Relaxed structures from a DFT study of Ca on Zn's site in ZnInGaO4 (R3m); ordered model, neutral

They can include metastable forms, forms that only their symmetry keeps from distorting, and reference structures, such as a clean host or a free molecule. Many lattices were held, and may come from another functional.

A supercell with the defect (1 Ca, 9 Ga, 9 In, 36 O and 8 Zn atoms), relaxed in r2SCAN:
63
Lattice="-4.9757 -8.6182 0 -9.9514 0 0 3.3171 -3.8303 -8.603" pbc="T T T"
Zn -6.633 -9.574 -8.602
Zn -1.652 -6.698 -8.593
Ca -6.629 -3.826 -8.596
O -8.303 -10.538 -8.055
O -4.965 -10.533 -8.049
O -1.661 -10.328 -7.989
O -3.318 -7.66 -8.039
O -0.002 -7.663 -8.037
O -6.63 -7.649 -8.049
O -4.8 -4.891 -7.99
O 1.494 -4.882 -8.001
O -1.662 -4.786 -8.037
O -6.636 -3.832 -6.18
Ga -11.607 -10.5 -6.063
Ga -8.292 -10.534 -6.07
Ga -4.982 -10.541 -6.078
O -6.64 -9.58 -6.106
Ga -9.951 -7.662 -6.064
Ga -6.643 -7.663 -6.078
Ga -3.312 -7.658 -6.082
O -8.297 -6.722 -6.061
O -1.651 -6.7 -6.113
Ga -8.325 -4.807 -6.061
Ga -4.945 -4.802 -6.063
Ga -1.659 -4.788 -6.064
O -0.018 -3.826 -6.061
O -9.928 -9.57 -6.044
O -3.34 -9.573 -6.026
O -4.984 -6.725 -6.027
O -3.3 -3.814 -6.043
O -9.963 -7.655 -4.106
O -6.67 -7.661 -4.136
O -3.271 -7.634 -4.142
O -8.28 -4.78 -4.122
O -4.99 -4.761 -4.127
O -1.659 -4.802 -4.106
O -6.618 -1.941 -4.127
O -3.32 -1.917 -4.108
O -0.019 -1.946 -4.136
In -13.263 -9.578 -3.138
In -6.642 -9.58 -3.09
In -8.296 -6.704 -3.053
In -4.975 -6.697 -3.138
In -9.953 -3.833 -3.053
In -9.948 -9.574 -3.044
In -11.606 -6.701 -3.025
In -6.634 -3.83 -3.019
In -3.314 -3.828 -3.044
O -4.963 -8.611 -2.157
O -11.621 -8.63 -1.996
O -8.287 -8.614 -1.985
O -6.624 -5.757 -1.999
O -9.939 -5.739 -1.972
O -3.333 -5.749 -1.996
O -8.297 -2.858 -1.999
O -4.973 -2.871 -1.97
O -1.652 -2.87 -1.986
Zn -11.567 -8.62 -0.029
Zn -8.336 -8.619 -0.019
Zn -6.654 -5.709 -0.033
Zn -3.299 -5.705 -0.029
Zn -8.272 -2.906 -0.033
Zn -1.682 -2.907 -0.019

A supercell with the defect (1 Ca, 25 Ga, 25 In, 100 O and 24 Zn atoms), relaxed in r2SCAN:
175
Lattice="-8.2929 -4.7879 8.603 0 9.5758 8.603 -8.2929 4.7879 -8.603" pbc="T T T"
Ca -8.294 4.787 -8.597
O -8.293 4.788 -6.181
Ga -9.987 3.81 -6.063
Ga -6.6 3.81 -6.063
Ga -8.293 6.743 -6.063
O -9.94 3.837 -4.125
O -6.646 3.837 -4.125
O -8.294 6.689 -4.125
In -9.952 1.911 -3.056
In -6.635 1.911 -3.056
In -11.614 4.789 -3.056
In -4.973 4.789 -3.056
In -9.955 7.662 -3.056
In -6.632 7.662 -3.056
In -13.268 1.915 -3.042
In -3.319 1.915 -3.042
In -8.293 4.788 -3.028
In -8.293 10.532 -3.042
O -11.604 2.876 -1.987
O -8.294 2.87 -1.986
O -4.983 2.876 -1.987
O -9.954 5.746 -1.986
O -6.633 5.746 -1.986
O -8.293 8.61 -1.987
Zn -9.938 0.012 -0.015
Zn -6.649 0.012 -0.015
Zn -11.607 2.874 -0.012
Zn -8.293 2.876 -0.013
Zn -4.98 2.874 -0.011
Zn -9.949 5.743 -0.013
Zn -6.638 5.743 -0.013
Zn -13.251 5.751 -0.015
Zn -3.336 5.751 -0.015
Zn -11.607 8.599 -0.015
Zn -8.293 8.614 -0.011
Zn -4.98 8.599 -0.015
O -13.273 1.913 0.553
O -9.949 1.921 0.557
O -6.638 1.921 0.557
O -3.314 1.913 0.553
O -11.604 4.787 0.557
O -8.293 4.788 0.557
O -4.983 4.787 0.557
O -9.948 7.655 0.557
O -6.639 7.655 0.557
O -8.293 10.537 0.553
Ga -11.602 -0.952 2.53
Ga -8.293 -0.952 2.518
Ga -4.985 -0.952 2.53
O -9.946 0.007 2.517
O -6.641 0.007 2.517
Ga -13.26 1.92 2.537
Ga -9.949 1.918 2.532
Ga -6.637 1.918 2.532
Ga -3.327 1.92 2.537
O -11.605 2.875 2.511
O -8.293 2.875 2.516
O -4.982 2.876 2.511
Ga -14.919 4.792 2.53
Ga -11.607 4.788 2.532
Ga -8.293 4.788 2.532
Ga -4.98 4.788 2.532
Ga -1.668 4.792 2.53
O -13.26 5.746 2.517
O -9.95 5.744 2.516
O -6.637 5.744 2.516
O -3.327 5.746 2.517
Ga -13.264 7.658 2.518
Ga -9.951 7.657 2.532
Ga -6.636 7.657 2.532
Ga -3.322 7.658 2.518
O -11.607 8.609 2.517
O -8.293 8.612 2.511
O -4.98 8.609 2.517
Ga -11.61 10.523 2.53
Ga -8.293 10.522 2.537
Ga -4.977 10.523 2.53
O -13.245 0.018 2.554
O -3.342 0.018 2.554
O -14.9 2.884 2.554
O -1.687 2.884 2.554
O -9.949 11.461 2.554
O -6.638 11.461 2.554
O -11.603 -0.963 4.486
O -4.984 -0.963 4.487
O -8.293 -0.944 4.473
O -13.259 1.921 4.496
O -9.951 1.916 4.487
O -6.636 1.916 4.487
O -3.328 1.921 4.497
O -14.928 4.797 4.486
O -11.609 4.787 4.487
O -8.293 4.788 4.487
O -4.978 4.788 4.487
O -1.658 4.797 4.487
O -13.257 7.653 4.473
O -9.951 7.659 4.487
O -6.636 7.659 4.487
O -3.33 7.653 4.473
O -11.619 10.529 4.486
O -8.293 10.521 4.497
O -4.968 10.529 4.487
In -8.293 -2.865 5.475
In -14.92 8.614 5.475
In -1.666 8.614 5.475
In -9.952 0 5.56
In -6.635 0 5.56
In -11.608 2.874 5.563
In -8.293 2.871 5.559
In -4.979 2.874 5.563
In -13.269 5.745 5.56
In -9.953 5.746 5.559
In -6.634 5.746 5.559
In -3.318 5.745 5.56
In -11.61 8.618 5.56
In -8.293 8.615 5.563
In -4.976 8.618 5.56
O -9.942 -1.926 6.609
O -6.645 -1.926 6.609
O -11.611 0.954 6.619
O -8.294 0.954 6.624
O -4.976 0.954 6.62
O -13.272 3.831 6.619
O -9.951 3.831 6.62
O -6.636 3.831 6.62
O -3.315 3.831 6.62
O -14.932 6.716 6.609
O -11.614 6.705 6.624
O -8.294 6.701 6.62
O -4.973 6.705 6.624
O -1.655 6.716 6.609
O -13.283 9.572 6.609
O -9.955 9.577 6.62
O -6.632 9.577 6.62
O -3.304 9.572 6.609
Zn -9.98 -1.862 8.579
Zn -6.607 -1.863 8.579
Zn -8.293 0.95 8.6
Zn -9.954 3.829 8.589
Zn -6.633 3.829 8.589
Zn -14.896 6.652 8.579
Zn -11.617 6.707 8.6
Zn -8.293 6.705 8.589
Zn -4.97 6.706 8.6
Zn -1.691 6.652 8.579
Zn -13.21 9.573 8.579
Zn -3.377 9.573 8.579
O -8.294 2.875 9.149
O -9.95 5.744 9.149
O -6.637 5.744 9.149
O -8.294 -2.663 9.211
O -9.974 0.029 9.161
O -6.613 0.029 9.161
O -11.611 2.872 9.155
O -4.976 2.872 9.155
O -13.255 5.712 9.161
O -3.332 5.712 9.161
O -14.746 8.513 9.211
O -1.842 8.513 9.211
O -11.575 8.622 9.161
O -8.293 8.618 9.155
O -5.012 8.622 9.161
O -8.293 0.941 11.088
Ga -8.293 2.861 11.108
O -9.956 3.828 11.114
O -6.631 3.828 11.114
Ga -9.962 5.751 11.108
Ga -6.625 5.751 11.108
O -11.625 6.711 11.088
O -8.293 6.707 11.114
O -4.962 6.711 11.088
O -8.293 2.834 13.045
O -9.985 5.764 13.045
O -6.602 5.764 13.045
O -8.293 4.788 15.04

A supercell with the defect (1 Ca, 9 Ga, 9 In, 36 O and 8 Zn atoms), relaxed in HSE06:
63
Lattice="-4.9688 -8.6062 0 -9.9376 0 0 3.3125 -3.825 -8.6122" pbc="T T T"
O -8.292 -10.524 -8.061
O -4.96 -10.52 -8.055
O -6.623 -7.64 -8.056
O -1.659 -10.326 -7.998
O -0.005 -7.653 -8.043
O -3.314 -7.65 -8.044
O -4.804 -4.878 -7.998
O 1.497 -4.872 -8.006
O -1.661 -4.782 -8.043
O -6.629 -3.828 -6.186
Ga -11.593 -10.486 -6.073
Ga -8.282 -10.52 -6.078
Ga -4.977 -10.527 -6.085
O -9.916 -9.557 -6.051
O -6.633 -9.568 -6.108
Ga -9.939 -7.653 -6.072
Ga -6.636 -7.654 -6.085
Ga -3.31 -7.649 -6.089
O -8.288 -6.715 -6.067
O -1.651 -6.692 -6.112
Ga -8.316 -4.801 -6.069
Ga -4.94 -4.797 -6.073
Ga -1.658 -4.782 -6.072
O -3.297 -3.81 -6.051
O -0.021 -3.821 -6.067
O -3.337 -9.56 -6.039
O -4.978 -6.717 -6.039
O -6.659 -7.65 -4.142
O -9.95 -7.646 -4.112
O -3.273 -7.627 -4.147
O -8.271 -4.776 -4.13
O -4.984 -4.76 -4.136
O -1.659 -4.794 -4.112
O -6.614 -1.937 -4.136
O -3.317 -1.915 -4.115
O -0.017 -1.943 -4.142
In -13.247 -9.566 -3.144
In -9.936 -9.562 -3.058
In -6.634 -9.568 -3.102
In -8.285 -6.696 -3.065
In -4.97 -6.69 -3.144
In -9.941 -3.828 -3.065
In -3.311 -3.824 -3.058
In -11.592 -6.693 -3.043
In -6.627 -3.826 -3.037
O -4.96 -8.601 -2.164
O -11.604 -8.618 -2.014
O -8.277 -8.603 -2.003
O -9.928 -5.732 -1.992
O -6.618 -5.747 -2.015
O -3.327 -5.741 -2.014
O -8.286 -2.858 -2.015
O -4.968 -2.869 -1.992
O -1.651 -2.866 -2.003
Ca -14.904 -8.605 0
Zn -11.554 -8.61 -0.038
Zn -8.324 -8.61 -0.028
Zn -9.939 -5.737 -0.012
Zn -6.644 -5.702 -0.04
Zn -3.297 -5.699 -0.038
Zn -8.261 -2.901 -0.04
Zn -4.965 -2.865 -0.004
Zn -1.682 -2.903 -0.028

A supercell with the defect (1 Ca, 9 Ga, 9 In, 36 O and 8 Zn atoms), relaxed in PBEsol:
63
Lattice="-4.9748 -8.6167 0 -9.9497 0 0 3.3166 -3.8296 -8.5971" pbc="T T T"
Ca -11.605 -12.443 -8.595
Zn -1.654 -6.698 -8.594
O -8.303 -10.537 -8.057
O -4.966 -10.532 -8.052
O -6.63 -7.649 -8.052
O -1.662 -10.334 -7.993
O -3.319 -7.66 -8.041
O -0.004 -7.662 -8.039
O -4.808 -4.886 -7.994
O 1.499 -4.878 -8.004
O -1.664 -4.787 -8.039
O -6.637 -3.833 -6.184
Ga -11.606 -10.5 -6.066
Ga -8.292 -10.533 -6.071
Ga -4.983 -10.54 -6.079
O -6.641 -9.58 -6.11
Ga -9.95 -7.662 -6.065
Ga -6.644 -7.663 -6.079
Ga -3.314 -7.659 -6.083
O -8.298 -6.722 -6.063
O -1.653 -6.7 -6.117
Ga -8.324 -4.807 -6.062
Ga -4.946 -4.802 -6.066
Ga -1.66 -4.788 -6.065
O -0.02 -3.827 -6.063
O -9.928 -9.57 -6.045
O -3.341 -9.572 -6.028
O -4.984 -6.725 -6.029
O -3.301 -3.815 -6.045
O -9.963 -7.654 -4.106
O -6.67 -7.662 -4.137
O -3.273 -7.634 -4.142
O -8.28 -4.781 -4.122
O -4.991 -4.762 -4.128
O -1.661 -4.802 -4.106
O -6.619 -1.942 -4.128
O -3.321 -1.918 -4.108
O -0.021 -1.946 -4.136
In -13.263 -9.578 -3.14
In -6.642 -9.58 -3.089
In -8.296 -6.703 -3.054
In -4.976 -6.698 -3.14
In -9.953 -3.834 -3.054
In -9.948 -9.574 -3.046
In -11.606 -6.701 -3.026
In -6.635 -3.831 -3.021
In -3.315 -3.829 -3.046
O -4.964 -8.61 -2.153
O -11.621 -8.63 -1.999
O -8.287 -8.613 -1.988
O -6.624 -5.757 -2.001
O -9.94 -5.739 -1.975
O -3.334 -5.75 -1.999
O -8.298 -2.858 -2.002
O -4.974 -2.872 -1.974
O -1.653 -2.87 -1.988
Zn -11.569 -8.619 -0.034
Zn -8.334 -8.619 -0.023
Zn -9.951 -5.744 -0.005
Zn -6.654 -5.71 -0.038
Zn -3.3 -5.707 -0.034
Zn -8.273 -2.905 -0.038
Zn -1.683 -2.906 -0.023
